Crystal record: Bi2TeSeS (C2/m)

Bi2TeSeS was modelled from Bi2Te2S (R-3m) by replacing 50% of the Te by Se in an ordered pattern.

How was it computed?
VASP relaxed the cell in HSE06+D3, with PBE PAW potentials (S, Se, Te_GW, Bi_d), a 450 eV cutoff, Gaussian smearing of 0.02 eV, 25% exact exchange screened at 0.2 1/Å, and energies, forces and stresses corrected to twice the k-points along each axis by r2SCAN's change. A copy was also relaxed with r2SCAN+D3(BJ) (VASP).

Computing times, on virtual CPUs of a shared Intel Xeon server
Method | k-points | One run
HSE06+D3 (VASP) | 4×2×4 | 14 min on 16 CPUs
r2SCAN+D3(BJ) (VASP) | 6×3×6 | 5.2 min on 2 CPUs
r2SCAN (VASP) | 6×3×6 | 4.7 min on 1 CPU
SCAN+rVV10 (VASP) | 6×3×6 | 9.8 min on 1 CPU
Hartree-Fock (VASP) | 3×2×3 | 7.9 min on 8 CPUs
One run is the wall time to compute the 10-atom cell from scratch, at fixed geometry with those k-points, plus any analysis of its bands, orbitals and charges, which differs between methods. Semilocal runs correct the energies, forces and stresses of HSE06+D3 (VASP) for a coarse k-mesh, and a single run's time leaves them out.

Spin-orbit coupling is left out of the properties listed below, though the crystal holds Bi and Te. The formation energy's elemental references include the S8 molecule. HSE06+D3 (VASP): In tests on layered crystals, this functional mostly had a layer's own lattice within 1%, but put the layers 2 to 3% too far apart. The HSE06+D3 k-mesh is coarse, which can put its gap about 0.05 eV off.

Where are the atoms?
data_Bi2TeSeS
_symmetry_space_group_name_H-M 'C2/m'
_symmetry_Int_Tables_number 12
_cell_length_a 20.189
_cell_length_b 4.162
_cell_length_c 7.195
_cell_angle_alpha 90
_cell_angle_beta 98.15
_cell_angle_gamma 90
loop_
_atom_site_label
_atom_site_fract_x
_atom_site_fract_y
_atom_site_fract_z
S1 0.2488 0 0.2481
Se1 0.0847 0 0.8514
Te1 0.5708 0 0.3454
Bi1 0.1599 0 0.5509
Bi2 0.6622 0 0.045

What does the calculation predict?
Method | Band gap (eV) | Formation energy (eV/atom) | Volume per atom (Å³)
HSE06+D3 | 0.83 | n/a | 29.92
r2SCAN+D3(BJ) | 0.60 | −0.406 | 30.00

In HSE06+D3 the gap is direct in this ordered cell; the valence edge is mainly Te p and Se p; the conduction edge is mainly Bi p. Hartree-Fock typically makes a semiconductor's gap 5.9 eV too wide. Hartree-Fock in the program VASP disagrees on the band gap, giving 5.41 eV. Rev-vdW-DF2 in the program VASP disagrees on the band gap, giving 0.18 eV.

What is known of its stability?
At 0 K, the machine-learned potential PET-MAD-S 1.6+D3(BJ) finds no imaginary vibration in a supercell of 80 atoms.